Trigonal PbMgSeTe from first principles

This crystal was derived from PbSnSeTe (R3m) by replacing Sn by Mg.

VASP relaxed the cell in PBE, with PBE PAW potentials (Mg, Se, Te, Pb_d), a 450 eV cutoff, Gaussian smearing of 0.02 eV. That geometry also served for the hybrid HSE06@PBE (GPAW) and r2SCAN (VASP). A copy was also relaxed with the machine-learned potential SevenNet-l3i5.

Computing times, on virtual CPUs of a shared server
Method | k-points | One run
PBE (VASP) | 8×8×8 | not given
r2SCAN (VASP) | 8×8×8 | not given
HSE06@PBE (GPAW) | 5×5×5 | 7.8 min on 2 CPUs
SevenNet-l3i5 | n/a | under 1 s on 1 CPU
One run is the wall time to compute the 4-atom cell from scratch, at fixed geometry with those k-points, plus any analysis of its bands, orbitals and charges, which differs between methods.

The HSE06@PBE k-mesh misses a band edge, which was reached by a step of 0.40 eV along the PBE bands. Spin-orbit coupling is left out of the properties listed below, though the crystal holds Pb and Te.

Property | Method and value
Band gap (eV) | PBE gives 0.55, HSE06@PBE gives 0.95, r2SCAN gives 0.89
Formation energy (eV/atom) | PBE gives −0.718, SevenNet-l3i5 gives −0.717
Volume per atom (Å³) | PBE gives 28.16, SevenNet-l3i5 gives 28.37
Bulk modulus (GPa) | PBE gives 45, SevenNet-l3i5 gives 42
Harmonic-mean electron mass (m_e) | PBE gives 0.226
Harmonic-mean hole mass (m_e) | PBE gives 0.27, r2SCAN gives 0.30
Shear modulus (GPa) | PBE gives 23, SevenNet-l3i5 gives 20
Debye temperature from elasticity (K) | PBE gives 207, SevenNet-l3i5 gives 190

In PBE the gap is indirect; the valence edge is mainly Se p, Te p and Pb s; the conduction edge is mainly Pb p and Mg s.

At 0 K, PBE finds no imaginary vibration at the zone centre.

The crystal is trigonal (R3m). Its primitive cell in POSCAR format:
PbMgSeTe
1.0
-4.2713 0 0
2.1357 -3.6991 0
2.1357 1.233 7.128
Se Mg Te Pb
1 1 1 1
Direct
0.5266 0.7633 0.2899
0.9833 0.4916 0.4749
0.4833 0.2417 0.725
0.0068 0.0034 0.0102

Mg has 3 Se at 2.80 and 3 Te at 3.04 Å.